Relaxed structures: InGaPSb

In InGaPSb, one P atom in 9 was replaced by Si, S or Sn. All runs used one cell of 36 atoms, in which the atoms and the lattice relaxed.

InGaPSb (P3m1), relaxed in optPBE-vdW (VASP):
{"group": "P3m1", "cell": {"a": 4.308, "c": 7.108}, "sites": [["Ga", "1c", "2/3", "1/3", 0.51], ["In", "1b", "1/3", "2/3", 0.9678], ["P", "1c", "2/3", "1/3", 0.8489], ["Sb", "1b", "1/3", "2/3", 0.3732]]}

InGaPSb (P3m1), relaxed in r2SCAN+rVV10 (our DFT code):
{"group": "P3m1", "cell": {"a": 4.224, "c": 6.96}, "sites": [["Ga", "1c", "2/3", "1/3", 0.491], ["In", "1b", "1/3", "2/3", 0.0316], ["P", "1c", "2/3", "1/3", 0.1511], ["Sb", "1b", "1/3", "2/3", 0.6263]]}

Si substituting for P in InGaPSb (P3m1), 1 in 9, relaxed in r2SCAN (our DFT code):
{"group": "R3m", "cell": {"a": 12.703, "c": 21.103}, "sites": [["Ga", "3a", 0, 0, 0.2819], ["Ga", "3a", 0, 0, 0.6143], ["Ga", "3a", 0, 0, 0.9481], ["Ga", "18c", 0.0007, 0.3336, 0.6157], ["In", "9b", 0.1094, 0.5547, 0.0995], ["In", "9b", 0.1098, 0.2195, 0.7667], ["In", "9b", 0.1108, 0.5554, 0.7669], ["P", "3a", 0, 0, 0.0608], ["P", "3a", 0, 0, 0.3942], ["P", "18c", 0.0012, 0.3344, 0.7277], ["Sb", "9b", 0.1099, 0.555, 0.5687], ["Sb", "9b", 0.1106, 0.5553, 0.9022], ["Sb", "9b", 0.1107, 0.5554, 0.234], ["Si", "3a", 0, 0, 0.7265]]}

Si substituting for P in InGaPSb (P3m1), 1 in 9, relaxed in PBEsol (our DFT code):
{"group": "R3m", "cell": {"a": 12.647, "c": 20.999}, "sites": [["Ga", "3a", 0, 0, 0.2819], ["Ga", "3a", 0, 0, 0.6141], ["Ga", "3a", 0, 0, 0.948], ["Ga", "18c", 0.0008, 0.3335, 0.6157], ["In", "9b", 0.1094, 0.5547, 0.0994], ["In", "9b", 0.1099, 0.2198, 0.7667], ["In", "9b", 0.1108, 0.5554, 0.7669], ["P", "3a", 0, 0, 0.061], ["P", "3a", 0, 0, 0.3945], ["P", "18c", 0.0013, 0.3343, 0.7279], ["Sb", "9b", 0.1099, 0.5549, 0.5685], ["Sb", "9b", 0.1105, 0.5553, 0.9021], ["Sb", "9b", 0.1108, 0.5554, 0.2338], ["Si", "3a", 0, 0, 0.7266]]}

Si substituting for P in InGaPSb (P3m1), 1 in 9, relaxed in optPBE-vdW (VASP):
{"group": "R3m", "cell": {"a": 12.888, "c": 21.429}, "sites": [["Ga", "3a", 0, 0, 0.282], ["Ga", "3a", 0, 0, 0.6144], ["Ga", "3a", 0, 0, 0.9482], ["Ga", "18c", 0.0009, 0.3338, 0.6158], ["In", "9b", 0.1095, 0.5547, 0.0995], ["In", "9b", 0.1095, 0.219, 0.7665], ["In", "9b", 0.1107, 0.5553, 0.767], ["P", "3a", 0, 0, 0.0609], ["P", "3a", 0, 0, 0.3942], ["P", "18c", 0.0013, 0.3344, 0.7278], ["Sb", "9b", 0.11, 0.555, 0.5685], ["Sb", "9b", 0.1105, 0.5552, 0.9022], ["Sb", "9b", 0.1108, 0.5554, 0.2339], ["Si", "3a", 0, 0, 0.7263]]}

Si substituting for P in InGaPSb (P3m1), 1 in 9, relaxed in r2SCAN+rVV10 (our DFT code):
{"group": "R3m", "cell": {"a": 12.646, "c": 21.028}, "sites": [["Ga", "3a", 0, 0, 0.282], ["Ga", "3a", 0, 0, 0.6142], ["Ga", "3a", 0, 0, 0.948], ["Ga", "18c", 0.0008, 0.3336, 0.6157], ["In", "9b", 0.1094, 0.5547, 0.0995], ["In", "9b", 0.1098, 0.2195, 0.7668], ["In", "9b", 0.1108, 0.5554, 0.767], ["P", "3a", 0, 0, 0.0608], ["P", "3a", 0, 0, 0.3943], ["P", "18c", 0.0013, 0.3344, 0.7277], ["Sb", "9b", 0.1099, 0.5549, 0.5686], ["Sb", "9b", 0.1105, 0.5553, 0.9021], ["Sb", "9b", 0.1108, 0.5554, 0.2338], ["Si", "3a", 0, 0, 0.7264]]}

Si substituting for P in InGaPSb (P3m1), 1 in 9, relaxed in HSE06 (our DFT code):
{"group": "R3m", "cell": {"a": 12.712, "c": 21.097}, "sites": [["Ga", "3a", 0, 0, 0.2818], ["Ga", "3a", 0, 0, 0.6143], ["Ga", "3a", 0, 0, 0.9481], ["Ga", "18c", 0.0007, 0.3334, 0.6156], ["In", "9b", 0.1095, 0.5548, 0.0995], ["In", "9b", 0.11, 0.2199, 0.7668], ["In", "9b", 0.1107, 0.5554, 0.7669], ["P", "3a", 0, 0, 0.0611], ["P", "3a", 0, 0, 0.3944], ["P", "18c", 0.0012, 0.3343, 0.728], ["Sb", "9b", 0.1098, 0.5549, 0.5685], ["Sb", "9b", 0.1106, 0.5553, 0.9019], ["Sb", "9b", 0.1109, 0.5554, 0.2337], ["Si", "3a", 0, 0, 0.7269]]}

S substituting for P in InGaPSb (P3m1), 1 in 9, relaxed in r2SCAN (our DFT code):
{"group": "R3m", "cell": {"a": 12.826, "c": 20.871}, "sites": [["Ga", "3a", 0, 0, 0.2809], ["Ga", "3a", 0, 0, 0.6116], ["Ga", "3a", 0, 0, 0.947], ["Ga", "18c", 0.0008, 0.334, 0.9468], ["In", "9b", 0.102, 0.551, 0.4339], ["In", "9b", 0.1107, 0.2213, 0.4339], ["In", "9b", 0.1108, 0.2216, 0.0999], ["P", "3a", 0, 0, 0.0608], ["P", "3a", 0, 0, 0.3949], ["P", "18c", 0.0014, 0.3342, 0.0608], ["S", "3a", 0, 0, 0.7282], ["Sb", "9b", 0.1103, 0.5551, 0.2371], ["Sb", "9b", 0.1108, 0.2215, 0.236], ["Sb", "9b", 0.1108, 0.2216, 0.9028]]}

S substituting for P in InGaPSb (P3m1), 1 in 9, relaxed in PBEsol (our DFT code):
{"group": "R3m", "cell": {"a": 12.774, "c": 20.754}, "sites": [["Ga", "3a", 0, 0, 0.2809], ["Ga", "3a", 0, 0, 0.6119], ["Ga", "3a", 0, 0, 0.9469], ["Ga", "18c", 0.0009, 0.3341, 0.9467], ["In", "9b", 0.1022, 0.5511, 0.4337], ["In", "9b", 0.1106, 0.2212, 0.4339], ["In", "9b", 0.1108, 0.2216, 0.0998], ["P", "3a", 0, 0, 0.0611], ["P", "3a", 0, 0, 0.3952], ["P", "18c", 0.0017, 0.3344, 0.061], ["S", "3a", 0, 0, 0.7287], ["Sb", "9b", 0.1102, 0.5551, 0.2372], ["Sb", "9b", 0.1107, 0.2214, 0.2358], ["Sb", "9b", 0.1108, 0.2215, 0.9027]]}

S substituting for P in InGaPSb (P3m1), 1 in 9, relaxed in optPBE-vdW (VASP):
{"group": "R3m", "cell": {"a": 13.019, "c": 21.193}, "sites": [["Ga", "3a", 0, 0, 0.2809], ["Ga", "3a", 0, 0, 0.6116], ["Ga", "3a", 0, 0, 0.9469], ["Ga", "18c", 0.0002, 0.3326, 0.2801], ["In", "9b", 0.1016, 0.5508, 0.4341], ["In", "9b", 0.1106, 0.2212, 0.4339], ["In", "9b", 0.1108, 0.2216, 0.0998], ["P", "3a", 0, 0, 0.0608], ["P", "3a", 0, 0, 0.3949], ["P", "18c", 0.0016, 0.3342, 0.0608], ["S", "3a", 0, 0, 0.7285], ["Sb", "9b", 0.1102, 0.5551, 0.2371], ["Sb", "9b", 0.1107, 0.2214, 0.2358], ["Sb", "9b", 0.1108, 0.2217, 0.9029]]}

S substituting for P in InGaPSb (P3m1), 1 in 9, relaxed in r2SCAN+rVV10 (our DFT code):
{"group": "R3m", "cell": {"a": 12.77, "c": 20.787}, "sites": [["Ga", "3a", 0, 0, 0.2809], ["Ga", "3a", 0, 0, 0.6117], ["Ga", "3a", 0, 0, 0.947], ["Ga", "18c", 0.0008, 0.334, 0.9468], ["In", "9b", 0.1024, 0.5512, 0.4338], ["In", "9b", 0.1107, 0.2213, 0.434], ["In", "9b", 0.1109, 0.2217, 0.1], ["P", "3a", 0, 0, 0.0609], ["P", "3a", 0, 0, 0.395], ["P", "18c", 0.0014, 0.3343, 0.0609], ["S", "3a", 0, 0, 0.7284], ["Sb", "9b", 0.1102, 0.5551, 0.2371], ["Sb", "9b", 0.1108, 0.2215, 0.2359], ["Sb", "9b", 0.1108, 0.2215, 0.9026]]}

S substituting for P in InGaPSb (P3m1), 1 in 9, relaxed in HSE06 (our DFT code):
{"group": "R3m", "cell": {"a": 12.817, "c": 20.863}, "sites": [["Ga", "3a", 0, 0, 0.2811], ["Ga", "3a", 0, 0, 0.6114], ["Ga", "3a", 0, 0, 0.9471], ["Ga", "18c", 0.0014, 0.3344, 0.9472], ["In", "9b", 0.1035, 0.5517, 0.4329], ["In", "9b", 0.1106, 0.2212, 0.4344], ["In", "9b", 0.111, 0.222, 0.0996], ["P", "3a", 0, 0, 0.0611], ["P", "3a", 0, 0, 0.3954], ["P", "18c", 0.0018, 0.3348, 0.0613], ["S", "3a", 0, 0, 0.7274], ["Sb", "9b", 0.1098, 0.5549, 0.2373], ["Sb", "9b", 0.1107, 0.2214, 0.2355], ["Sb", "9b", 0.1109, 0.2218, 0.9022]]}

Sn substituting for P in InGaPSb (P3m1), 1 in 9, relaxed in r2SCAN (our DFT code):
{"group": "R3m", "cell": {"a": 12.778, "c": 21.162}, "sites": [["Ga", "3a", 0, 0, 0.2819], ["Ga", "3a", 0, 0, 0.6055], ["Ga", "3a", 0, 0, 0.9474], ["Ga", "18c", 0.0002, 0.3324, 0.6155], ["In", "9b", 0.1006, 0.5503, 0.4369], ["In", "9b", 0.1088, 0.5544, 0.0992], ["In", "9b", 0.111, 0.5555, 0.7671], ["P", "3a", 0, 0, 0.0605], ["P", "3a", 0, 0, 0.3945], ["P", "18c", 0.0011, 0.3358, 0.7274], ["Sb", "9b", 0.1078, 0.5539, 0.2328], ["Sb", "9b", 0.1081, 0.554, 0.5704], ["Sb", "9b", 0.1111, 0.5555, 0.9025], ["Sn", "3a", 0, 0, 0.7261]]}

Sn substituting for P in InGaPSb (P3m1), 1 in 9, relaxed in PBEsol (our DFT code):
{"group": "R3m", "cell": {"a": 12.721, "c": 21.053}, "sites": [["Ga", "3a", 0, 0, 0.282], ["Ga", "3a", 0, 0, 0.605], ["Ga", "3a", 0, 0, 0.9473], ["Ga", "18c", 0.0001, 0.3322, 0.6156], ["In", "9b", 0.1006, 0.5503, 0.4369], ["In", "9b", 0.1087, 0.5543, 0.0991], ["In", "9b", 0.1111, 0.5555, 0.767], ["P", "3a", 0, 0, 0.0606], ["P", "3a", 0, 0, 0.3949], ["P", "18c", 0.0012, 0.3321, 0.061], ["Sb", "9b", 0.1075, 0.5537, 0.2326], ["Sb", "9b", 0.108, 0.554, 0.5704], ["Sb", "9b", 0.1111, 0.2222, 0.2357], ["Sn", "3a", 0, 0, 0.7259]]}

Sn substituting for P in InGaPSb (P3m1), 1 in 9, relaxed in optPBE-vdW (VASP):
{"group": "R3m", "cell": {"a": 12.975, "c": 21.498}, "sites": [["Ga", "3a", 0, 0, 0.2821], ["Ga", "3a", 0, 0, 0.6047], ["Ga", "3a", 0, 0, 0.9478], ["Ga", "18c", 0.0001, 0.3326, 0.6157], ["In", "9b", 0.1011, 0.5505, 0.4365], ["In", "9b", 0.1089, 0.5544, 0.099], ["In", "9b", 0.111, 0.5555, 0.7672], ["P", "3a", 0, 0, 0.0608], ["P", "3a", 0, 0, 0.3946], ["P", "18c", 0.0012, 0.3359, 0.7275], ["Sb", "9b", 0.1073, 0.5536, 0.2328], ["Sb", "9b", 0.1082, 0.5541, 0.5703], ["Sb", "9b", 0.1111, 0.5555, 0.9026], ["Sn", "3a", 0, 0, 0.7255]]}

Sn substituting for P in InGaPSb (P3m1), 1 in 9, relaxed in r2SCAN+rVV10 (our DFT code):
{"group": "R3m", "cell": {"a": 12.72, "c": 21.082}, "sites": [["Ga", "3a", 0, 0, 0.282], ["Ga", "3a", 0, 0, 0.6053], ["Ga", "3a", 0, 0, 0.9474], ["Ga", "18c", 0.0002, 0.3323, 0.6155], ["In", "9b", 0.1006, 0.5503, 0.437], ["In", "9b", 0.1087, 0.5544, 0.0991], ["In", "9b", 0.1111, 0.5555, 0.7672], ["P", "3a", 0, 0, 0.0605], ["P", "3a", 0, 0, 0.3946], ["P", "18c", 0.0012, 0.3358, 0.7274], ["Sb", "9b", 0.1077, 0.5538, 0.2326], ["Sb", "9b", 0.108, 0.554, 0.5704], ["Sb", "9b", 0.1111, 0.5555, 0.9024], ["Sn", "3a", 0, 0, 0.726]]}

Sn substituting for P in InGaPSb (P3m1), 1 in 9, relaxed in HSE06 (our DFT code):
{"group": "R3m", "cell": {"a": 12.782, "c": 21.17}, "sites": [["Ga", "3a", 0, 0, 0.282], ["Ga", "3a", 0, 0, 0.6055], ["Ga", "3a", 0, 0, 0.9474], ["Ga", "18c", 0.0001, 0.3324, 0.6156], ["In", "9b", 0.1005, 0.5502, 0.4368], ["In", "9b", 0.1089, 0.5544, 0.0991], ["In", "9b", 0.111, 0.5555, 0.7669], ["P", "3a", 0, 0, 0.0608], ["P", "3a", 0, 0, 0.3947], ["P", "18c", 0.001, 0.3358, 0.7277], ["Sb", "9b", 0.1078, 0.5539, 0.2325], ["Sb", "9b", 0.108, 0.554, 0.5703], ["Sb", "9b", 0.1111, 0.5555, 0.9022], ["Sn", "3a", 0, 0, 0.7263]]}
